Relaxed structures: Y4PtAl3

One point defect at a time was put into Y4PtAl3: Y vacancy (next to 6 Al and 1 Pt); Al-on-Pt antisite. The perfect cell has 32 atoms. Its lattice was held, and the atoms relaxed.

A neutral Y vacancy (next to 6 Al and 1 Pt) in Y4PtAl3 (Pmm2), 32-atom cell, relaxed in r2SCAN:
{"group": "Fmm2", "cell": {"a": 8.8, "b": 15.567, "c": 22.593}, "sites": [["Al", "8b", 0.25, 0.25, 0.2056], ["Al", "8c", 0, 0.1131, 0.3863], ["Al", "8c", 0, 0.1231, 0.8849], ["Al", "8d", 0.2452, 0, 0.7], ["Al", "16e", 0.2398, 0.1031, 0.9551], ["Pt", "4a", 0, 0, 0.1463], ["Pt", "4a", 0, 0, 0.6354], ["Pt", "8c", 0, 0.2479, 0.6307], ["Y", "4a", 0, 0, 0.5061], ["Y", "8b", 0.25, 0.25, 0.3503], ["Y", "8c", 0, 0.1259, 0.7356], ["Y", "8c", 0, 0.126, 0.2371], ["Y", "8c", 0, 0.2411, 0.4953], ["Y", "8d", 0.2467, 0, 0.8357], ["Y", "16e", 0.2398, 0.1277, 0.0975]]}

A neutral Y vacancy (next to 6 Al and 1 Pt) in Y4PtAl3 (Pmm2), 32-atom cell, relaxed in PBEsol:
{"group": "Fmm2", "cell": {"a": 8.786, "b": 15.162, "c": 22.449}, "sites": [["Al", "8b", 0.25, 0.25, 0.2052], ["Al", "8c", 0, 0.1128, 0.3866], ["Al", "8c", 0, 0.1221, 0.8845], ["Al", "8d", 0.2451, 0, 0.7003], ["Al", "16e", 0.2387, 0.1016, 0.9555], ["Pt", "4a", 0, 0, 0.1448], ["Pt", "4a", 0, 0, 0.6353], ["Pt", "8c", 0, 0.2463, 0.6312], ["Y", "4a", 0, 0, 0.5072], ["Y", "8b", 0.25, 0.25, 0.3498], ["Y", "8c", 0, 0.1258, 0.7366], ["Y", "8c", 0, 0.1259, 0.2379], ["Y", "8c", 0, 0.2409, 0.4961], ["Y", "8d", 0.2481, 0, 0.8346], ["Y", "16e", 0.2373, 0.1268, 0.0966]]}

A neutral Al-on-Pt antisite in Y4PtAl3 (Pmm2), 32-atom cell, relaxed in r2SCAN:
{"group": "Fmm2", "cell": {"a": 8.8, "b": 15.567, "c": 22.593}, "sites": [["Al", "4a", 0, 0, 0.132], ["Al", "8b", 0.25, 0.25, 0.2048], ["Al", "8c", 0, 0.1234, 0.8842], ["Al", "8c", 0, 0.1256, 0.3867], ["Al", "8d", 0.2456, 0, 0.2035], ["Al", "16e", 0.249, 0.1241, 0.4544], ["Pt", "4a", 0, 0, 0.6352], ["Pt", "8c", 0, 0.2459, 0.1343], ["Y", "4a", 0, 0, 0.4996], ["Y", "4a", 0, 0, 0.9953], ["Y", "8b", 0.25, 0.25, 0.3442], ["Y", "8c", 0, 0.125, 0.7357], ["Y", "8c", 0, 0.1278, 0.2405], ["Y", "8c", 0, 0.2471, 0.9984], ["Y", "8d", 0.2467, 0, 0.3427], ["Y", "16e", 0.2359, 0.1292, 0.5982]]}

A neutral Al-on-Pt antisite in Y4PtAl3 (Pmm2), 32-atom cell, relaxed in PBEsol:
{"group": "Fmm2", "cell": {"a": 8.786, "b": 15.162, "c": 22.449}, "sites": [["Al", "4a", 0, 0, 0.1318], ["Al", "8b", 0.25, 0.25, 0.204], ["Al", "8c", 0, 0.1249, 0.8846], ["Al", "8c", 0, 0.1261, 0.3864], ["Al", "8d", 0.2459, 0, 0.204], ["Al", "16e", 0.2489, 0.1251, 0.4544], ["Pt", "4a", 0, 0, 0.6352], ["Pt", "8c", 0, 0.2443, 0.1347], ["Y", "4a", 0, 0, 0.4998], ["Y", "4a", 0, 0, 0.9962], ["Y", "8b", 0.25, 0.25, 0.3424], ["Y", "8c", 0, 0.1249, 0.7363], ["Y", "8c", 0, 0.1276, 0.2417], ["Y", "8c", 0, 0.2468, 0.0003], ["Y", "8d", 0.2489, 0, 0.342], ["Y", "16e", 0.2345, 0.1283, 0.5973]]}
